Relaxed structures: PdAu2Al6

One point defect at a time was put into PdAu2Al6: Al vacancy (next to 6 Al, 2 Au and 2 Pd); Au vacancy. The perfect cell has 45 atoms. Its lattice was held, and the atoms relaxed.

PdAu2Al6 (C2/m), relaxed in r2SCAN:
{"group": "C2/m", "cell": {"a": 7.324, "b": 12.667, "c": 4.233, "beta": 125.31}, "sites": [["Al", "4i", 0.2406, 0, 0.7387], ["Al", "8j", 0.2458, 0.1632, 0.247], ["Au", "4g", 0, 0.3334, 0], ["Pd", "2a", 0, 0, 0]]}

PdAu2Al6 (C2/m), relaxed in PBEsol:
{"group": "C2/m", "cell": {"a": 7.315, "b": 12.636, "c": 4.228, "beta": 125.31}, "sites": [["Al", "4i", 0.2402, 0, 0.7385], ["Al", "8j", 0.2459, 0.1631, 0.2469], ["Au", "4g", 0, 0.3334, 0], ["Pd", "2a", 0, 0, 0]]}

A neutral Al vacancy (next to 6 Al, 2 Au and 2 Pd) in PdAu2Al6 (C2/m), 45-atom cell, relaxed in r2SCAN:
44
Lattice="6.3502 2.9885 -6.3336 6.3502 2.9885 6.3336 8.467 -5.977 0" pbc="T T T"
Al 10.578 -1.506 -4.273
Al 14.825 -1.495 -4.298
Al 6.344 1.516 -4.274
Al 10.597 1.507 -4.26
Au 8.454 -0.009 -4.226
Au 12.709 0.011 -4.229
Au 10.622 -2.995 -2.116
Au 14.807 -2.961 -2.132
Al 8.481 -1.482 -2.067
Al 12.705 -1.458 -2.056
Al 16.939 -1.464 -2.064
Al 4.263 1.442 -2.079
Al 8.432 1.461 -2.074
Al 12.673 1.483 -2.076
Au 10.558 2.976 -2.092
Al 10.641 -4.547 0
Al 2.138 -1.451 0
Al 10.544 -1.454 0
Al 14.804 -1.436 0
Pd 0.038 0.001 0
Pd 4.26 -0.017 0
Pd 8.438 0 0
Pd 12.665 0.007 0
Pd 16.936 0.007 0
Al 10.539 1.411 0
Al 14.809 1.42 0
Al 19.074 1.443 0
Al 6.351 1.462 0
Al 10.593 4.559 0
Au 10.622 -2.995 2.116
Au 14.807 -2.961 2.132
Al 8.481 -1.482 2.067
Al 12.705 -1.458 2.056
Al 16.939 -1.464 2.064
Al 4.263 1.442 2.079
Al 8.432 1.461 2.074
Al 12.673 1.483 2.076
Au 10.558 2.976 2.092
Au 8.454 -0.009 4.226
Au 12.709 0.011 4.229
Al 10.578 -1.506 4.273
Al 14.825 -1.495 4.298
Al 6.344 1.516 4.274
Al 10.597 1.507 4.26

A neutral Al vacancy (next to 6 Al, 2 Au and 2 Pd) in PdAu2Al6 (C2/m), 45-atom cell, relaxed in PBEsol:
44
Lattice="6.3424 2.9848 -6.3182 6.3424 2.9848 6.3182 8.4566 -5.9696 0" pbc="T T T"
Al 10.565 -1.504 -4.261
Al 14.804 -1.495 -4.285
Al 6.338 1.513 -4.263
Al 10.593 1.506 -4.262
Au 8.446 -0.009 -4.215
Au 12.693 0.011 -4.222
Au 10.604 -2.989 -2.109
Au 14.79 -2.962 -2.123
Al 8.461 -1.479 -2.051
Al 12.691 -1.457 -2.055
Al 16.918 -1.464 -2.058
Al 4.252 1.444 -2.071
Al 8.427 1.461 -2.068
Al 12.66 1.48 -2.072
Au 10.548 2.974 -2.091
Al 10.619 -4.54 0
Al 2.132 -1.446 0
Al 10.535 -1.447 0
Al 14.786 -1.437 0
Pd 0.033 0 0
Pd 4.245 -0.012 0
Pd 8.436 0.005 0
Pd 12.654 0.007 0
Pd 16.915 0.006 0
Al 6.343 1.436 0
Al 10.534 1.413 0
Al 14.793 1.418 0
Al 19.048 1.444 0
Al 10.578 4.554 0
Au 10.604 -2.989 2.109
Au 14.79 -2.962 2.123
Al 8.461 -1.479 2.051
Al 12.691 -1.457 2.055
Al 16.918 -1.464 2.058
Al 4.252 1.444 2.071
Al 8.427 1.461 2.068
Al 12.66 1.48 2.072
Au 10.548 2.974 2.091
Au 8.446 -0.009 4.215
Au 12.693 0.011 4.222
Al 10.565 -1.504 4.261
Al 14.804 -1.495 4.285
Al 6.338 1.513 4.263
Al 10.593 1.506 4.262

A neutral Au vacancy in PdAu2Al6 (C2/m), 45-atom cell, relaxed in r2SCAN:
{"group": "C2", "cell": {"a": 14.037, "b": 12.667, "c": 10.364, "beta": 119.58}, "sites": [["Al", "4c", 0.001, 0.7362, 0.7523], ["Al", "4c", 0.002, 0.0635, 0.7402], ["Al", "4c", 0.0042, 0.4006, 0.2559], ["Al", "4c", 0.0946, 0.2307, 0.6423], ["Al", "4c", 0.097, 0.8991, 0.142], ["Al", "4c", 0.0984, 0.563, 0.6462], ["Al", "4c", 0.1006, 0.9041, 0.6512], ["Al", "4c", 0.101, 0.5633, 0.1508], ["Al", "4c", 0.1021, 0.2379, 0.1502], ["Al", "4c", 0.1941, 0.0635, 0.5515], ["Al", "4c", 0.1968, 0.4008, 0.544], ["Al", "4c", 0.1971, 0.0633, 0.0493], ["Al", "4c", 0.1972, 0.7383, 0.046], ["Al", "4c", 0.2022, 0.7361, 0.5526], ["Al", "4c", 0.2034, 0.3993, 0.0547], ["Au", "2b", 0, 0.7354, 0.5], ["Au", "4c", 0.0987, 0.2319, 0.8958], ["Au", "4c", 0.1012, 0.5667, 0.9], ["Au", "4c", 0.1975, 0.0667, 0.3016], ["Au", "4c", 0.2019, 0.7329, 0.3009], ["Pd", "2b", 0, 0.3975, 0.5], ["Pd", "4c", 0.0981, 0.9017, 0.895], ["Pd", "4c", 0.202, 0.4008, 0.301]]}

A neutral Au vacancy in PdAu2Al6 (C2/m), 45-atom cell, relaxed in PBEsol:
{"group": "C2", "cell": {"a": 14.019, "b": 12.636, "c": 10.351, "beta": 119.58}, "sites": [["Al", "4c", 0.0009, 0.7362, 0.752], ["Al", "4c", 0.0021, 0.0637, 0.7385], ["Al", "4c", 0.0045, 0.4005, 0.2563], ["Al", "4c", 0.0941, 0.2298, 0.6416], ["Al", "4c", 0.097, 0.8993, 0.142], ["Al", "4c", 0.0986, 0.5626, 0.6464], ["Al", "4c", 0.0996, 0.9049, 0.6497], ["Al", "4c", 0.1012, 0.5631, 0.1512], ["Al", "4c", 0.1022, 0.2381, 0.1504], ["Al", "4c", 0.1927, 0.0636, 0.551], ["Al", "4c", 0.1967, 0.4008, 0.544], ["Al", "4c", 0.1969, 0.0633, 0.049], ["Al", "4c", 0.1973, 0.7385, 0.0461], ["Al", "4c", 0.2021, 0.7361, 0.5522], ["Al", "4c", 0.2039, 0.3993, 0.0556], ["Au", "2b", 0, 0.735, 0.5], ["Au", "4c", 0.0987, 0.232, 0.8959], ["Au", "4c", 0.1013, 0.5665, 0.9001], ["Au", "4c", 0.1973, 0.0668, 0.3016], ["Au", "4c", 0.2021, 0.7328, 0.3008], ["Pd", "2b", 0, 0.3972, 0.5], ["Pd", "4c", 0.0978, 0.9018, 0.8947], ["Pd", "4c", 0.2024, 0.4009, 0.3014]]}
